Relaxed structures: Li3PO4

In Li3PO4, a fraction x of the O atoms was replaced by S. Every composition used one cell of 8 atoms with 4 of these sites, and the atoms and the lattice relaxed.

Li3PSO3 (Cm), unstable to distortion according to a learned potential, relaxed in r2SCAN (VASP):
{"group": "Cm", "cell": {"a": 6.678, "b": 6.777, "c": 5.167, "beta": 126.38}, "sites": [["Li", "2a", 0.0187, 0, 0.9556], ["Li", "4b", 0.0223, 0.2908, 0.535], ["O", "2a", 0.3827, 0, 0.2022], ["O", "4b", 0.3739, 0.1886, 0.7706], ["P", "2a", 0.4643, 0, 0.9777], ["S", "2a", 0.3419, 0.5, 0.2532]]}

Li3PS2O2 (Fmm2), unstable to distortion according to a learned potential, relaxed in LDA (SIESTA) (doubtful: it relaxed to a cell whose proportions differ from the given one's by over 8%):
{"group": "Fmm2", "cell": {"a": 7.104, "b": 7.543, "c": 7.795}, "sites": [["Li", "4a", 0, 0, 0.0707], ["Li", "8b", 0.25, 0.25, 0.1862], ["O", "8d", 0.1856, 0, 0.632], ["P", "4a", 0, 0, 0.5249], ["S", "8c", 0, 0.2292, 0.3841]]}

Li3PS3O (Cm), relaxed in r2SCAN (VASP):
{"group": "Cm", "cell": {"a": 7.864, "b": 7.809, "c": 5.857, "beta": 131.06}, "sites": [["Li", "2a", 0.0672, 0, 0.9309], ["Li", "4b", 0.4736, 0.2066, 0.462], ["O", "2a", 0.4057, 0, 0.2197], ["P", "2a", 0.4937, 0, 0.0454], ["S", "2a", 0.3341, 0.5, 0.3187], ["S", "4b", 0.376, 0.2139, 0.7806]]}

Li3PS4 (I-42m), relaxed in PBEsol (VASP):
{"group": "I-42m", "cell": {"a": 5.545, "c": 9.958}, "sites": [["Li", "2a", 0, 0, 0], ["Li", "4d", 0, 0.5, 0.25], ["P", "2b", 0, 0, 0.5], ["S", "8i", 0.214, 0.214, 0.6185]]}

Li3PS4 (I-42m), relaxed in r2SCAN (VASP):
{"group": "I-42m", "cell": {"a": 5.549, "c": 10.083}, "sites": [["Li", "2a", 0, 0, 0], ["Li", "4d", 0, 0.5, 0.25], ["P", "2b", 0, 0, 0.5], ["S", "8i", 0.2129, 0.2129, 0.6171]]}
